Ta3NbRu2 (C2/m)

Ta3NbRu2 was built from Ta2Ru (I4/mmm) by replacing 25% of the Ta by Nb in an ordered pattern, then rearranging the Nb and Ta atoms into a pattern of space group C2/m.

Structure relaxed by r2SCAN in our DFT code. Also run on that structure: the hybrid HSE06 (our DFT code). Relaxed separately: PBEsol (our DFT code) and the machine-learned potential MACE-MPA-0.

Computing times, on virtual CPUs of a shared AMD EPYC server
Method | k-points | One run
r2SCAN (our DFT code) | 7×5×5 | 80 s on 1 CPU
r2SCAN (VASP) | 7×5×5 | not given
PBEsol (our DFT code) | 7×5×5 | 53 s on 1 CPU
OFR2 (VASP) | 7×5×5 | not given
r2SCAN+SOC (our DFT code) | 7×5×5 | 2.4 min on 4 CPUs
HISS (our DFT code) | 7×5×5 | 72 s on 8 CPUs
HSE06 (our DFT code) | 7×5×5 | 74 s on 8 CPUs
MACE-MPA-0 | n/a | under 1 s on 1 CPU
One run is the wall time to compute the 12-atom cell from scratch, at fixed geometry with those k-points, plus any analysis of its bands, orbitals and charges, which differs between methods.

HSE06 tends to make a metal's bands too wide and its moments too large, so a GGA is often nearer to measurement. The density of states is a broadened average over interpolated bands, and can be 20% or more from the value at the Fermi level itself.

The crystal is monoclinic (C2/m). Its primitive cell in extended XYZ format, in Å:
12
Lattice="1.595 1.5947 -4.8622 0.0076 -6.3815 0.002 -6.3815 0.0088 0.002" pbc="T T T"
Ru 1.565 1.564 -4.861
Ru -3.156 -3.156 -0.008
Ru -3.153 -0.033 -0.003
Ru -0.034 -3.153 -0.003
Nb -4.778 -4.777 -1.582
Nb -3.188 -3.187 -3.283
Ta -1.596 -1.596 -1.599
Ta -1.591 -4.781 -1.578
Ta -4.782 -1.591 -1.578
Ta 0.007 -3.192 -3.289
Ta -3.192 0.008 -3.289
Ta 0.004 0.004 -3.269

Property | r2SCAN | HSE06 | PBEsol | MACE-MPA-0
Formation energy (eV/atom) | −0.306 | n/a | −0.249 | −0.283
Volume per atom (Å³) | 16.50 | n/a | 16.22 | 16.61
Bulk modulus (GPa) | n/a | n/a | 247 | 263
Density of states within 0.4 eV of E_F (states/eV per atom) | 0.77 | 0.60 | 0.79 | n/a

It has no band gap in r2SCAN, and the states at the Fermi level are mainly Ta d and Ru d. It has none in HISS or HSE06 either.

At 0 K, MACE-MPA-0 finds no imaginary vibration in a supercell of 24 atoms.